Relaxed structures: ZrSiO4

In ZrSiO4, one Si atom in 4 was replaced by B, Al or Ga. All runs used one cell of 24 atoms, in which the atoms and the lattice relaxed.

B substituting for Si in ZrSiO4 (F-43m), 1 in 4, spin-polarized, relaxed in PBEsol (VASP):
{"group": "P-43m", "cell": {"a": 8.149}, "sites": [["B", "1b", 0.5, 0.5, 0.5], ["O", "4e", 0.3964, 0.3964, 0.3964], ["O", "12i", 0.1169, 0.1169, 0.388], ["Si", "3d", 0, 0, 0.5], ["Zr", "4e", 0.2582, 0.2582, 0.2582]]}

Al substituting for Si in ZrSiO4 (F-43m), 1 in 4, spin-polarized, relaxed in PBEsol (VASP):
{"group": "P-43m", "cell": {"a": 8.325}, "sites": [["Al", "1b", 0.5, 0.5, 0.5], ["O", "4e", 0.3787, 0.3787, 0.3787], ["O", "12i", 0.1124, 0.1124, 0.3859], ["Si", "3d", 0, 0, 0.5], ["Zr", "4e", 0.2464, 0.2464, 0.2464]]}

Ga substituting for Si in ZrSiO4 (F-43m), 1 in 4, spin-polarized, relaxed in PBEsol (VASP):
{"group": "P-43m", "cell": {"a": 8.363}, "sites": [["Ga", "1b", 0.5, 0.5, 0.5], ["O", "4e", 0.3747, 0.3747, 0.3747], ["O", "12i", 0.1114, 0.1114, 0.3853], ["Si", "3d", 0, 0, 0.5], ["Zr", "4e", 0.2441, 0.2441, 0.2441]]}
